Relaxed structures: CdP2SnS6

The Cd and Sn atoms of CdP2SnS6 were arranged in different patterns on the sites that they share. All patterns used one cell of 20 atoms with 4 of these sites, and the atoms and the lattice relaxed.

CdP2SnS6 (R3), relaxed in rev-vdW-DF2 (Quantum ESPRESSO):
{"group": "R3", "cell": {"a": 6.43, "c": 19.323}, "sites": [["Cd", "3a", 0, 0, 0.8197], ["P", "3a", 0, 0, 0.4426], ["P", "3a", 0, 0, 0.5597], ["S", "9b", 0.0021, 0.3925, 0.2554], ["S", "9b", 0.0324, 0.6747, 0.0774], ["Sn", "3a", 0, 0, 0.1793]]}

CdP2SnS6 (R-3), R-3 order with 0% unlike pairs, relaxed in rev-vdW-DF2 (Quantum ESPRESSO):
{"group": "R-3", "cell": {"a": 6.417, "c": 38.711}, "sites": [["Cd", "6c", 0, 0, 0.1662], ["P", "6c", 0, 0, 0.0291], ["P", "6c", 0, 0, 0.4711], ["S", "18f", 0.002, 0.6919, 0.4566], ["S", "18f", 0.0053, 0.4157, 0.3775], ["Sn", "6c", 0, 0, 0.3466]]}
